Relaxed structures: TiNbRu2

In TiNbRu2, every Ru atom was replaced by Al or Mo. Each began in the structure of TiNbRu2, and the atoms and the lattice relaxed within its symmetry.

TiNbRu2 (Fm-3m), relaxed in LDA (VASP):
{"group": "Fm-3m", "cell": {"a": 6.15}, "sites": [["Nb", "4b", 0, 0, 0.5], ["Ru", "8c", 0.25, 0.25, 0.25], ["Ti", "4a", 0, 0, 0]]}

TiNbAl2 (Fm-3m), unstable to distortion according to a learned potential, relaxed in LDA (VASP):
{"group": "Fm-3m", "cell": {"a": 6.311}, "sites": [["Al", "8c", 0.25, 0.25, 0.25], ["Nb", "4b", 0, 0, 0.5], ["Ti", "4a", 0, 0, 0]]}

TiNbMo2 (Fm-3m), relaxed in LDA (VASP):
{"group": "Fm-3m", "cell": {"a": 6.278}, "sites": [["Mo", "8c", 0.25, 0.25, 0.25], ["Nb", "4b", 0, 0, 0.5], ["Ti", "4a", 0, 0, 0]]}

TiNbAl2 (Fm-3m), held on the lattice of TiNbRu2, relaxed in LDA (VASP):
{"group": "Fm-3m", "cell": {"a": 6.15}, "sites": [["Al", "8c", 0.25, 0.25, 0.25], ["Nb", "4b", 0, 0, 0.5], ["Ti", "4a", 0, 0, 0]]}
